Computed properties of Cu6InGa (P-6m2)

Cu6InGa was derived from Cu6ZnGa (P-6m2) by replacing Zn by In.

Structure relaxed by r2SCAN in our DFT code. Relaxed separately: PBEsol (our DFT code) and the machine-learned potential PET-MAD-S 1.6.

Computing times, on virtual CPUs of a shared AMD EPYC server
Method | k-points | One run
r2SCAN (our DFT code) | 9×9×10 | 1.9 min on 1 CPU
PBEsol (our DFT code) | 9×9×10 | 77 s on 1 CPU
SCAN+rVV10 (VASP) | 9×9×10 | not given
r2SCAN+SOC (our DFT code) | 9×9×10 | 2.9 min on 2 CPUs
HSE06 (our DFT code) | 7×7×8 | 69 s on 8 CPUs
PET-MAD-S 1.6 | n/a | under 1 s on 1 CPU
One run is the wall time to compute the 8-atom cell from scratch, at fixed geometry with those k-points, plus any analysis of its bands, orbitals and charges, which differs between methods.

The resistivity is only the part that phonons cause in a perfect, ordered crystal, by the Boltzmann equation with harmonic phonons and no thermal expansion. In tests, half of 74 compounds measured 1.1 to 2 times r2SCAN's value, or 1.2 to 2.1 times PBEsol's, in part from their defects. A quarter measured more, carbides often several times as much, and a few about a third less than was computed. The mean over directions is the inverse of the mean conductivity, and is near a polycrystal's value. The density of states is a broadened average over interpolated bands, and can be 20% or more from the value at the Fermi level itself.

The crystal is hexagonal (P-6m2). Its primitive cell in fractional coordinates:
a, b, c = 5.315, 5.315, 4.253 Å; α, β, γ = 90°, 90°, 120°
Cu 0.5015 0.4985 0
Cu 0.997 0.4985 0
Cu 0.5015 0.003 0
Cu 0.8245 0.1755 0.5
Cu 0.351 0.1755 0.5
Cu 0.8245 0.649 0.5
In 0 0 0
Ga 0.3333 0.6667 0.5

At 0 K, r2SCAN finds no imaginary vibration in a supercell of 96 atoms.

Property | r2SCAN | PBEsol | PET-MAD-S 1.6
Formation energy (eV/atom) | −0.036 | −0.045 | −0.046
Volume per atom (Å³) | 13.01 | 12.84 | 12.99
Resistivity from phonons at 300 K (mean over directions), in μΩ cm | 5.65 | 5.49 | n/a
Bulk modulus (GPa) | n/a | 140 | 118
Density of states at E_F (states/eV per atom) | 0.30 | 0.31 | n/a
Highest phonon at Γ (cm⁻¹) | n/a | 237 | 233

It has no band gap in r2SCAN. It has none in HSE06 either.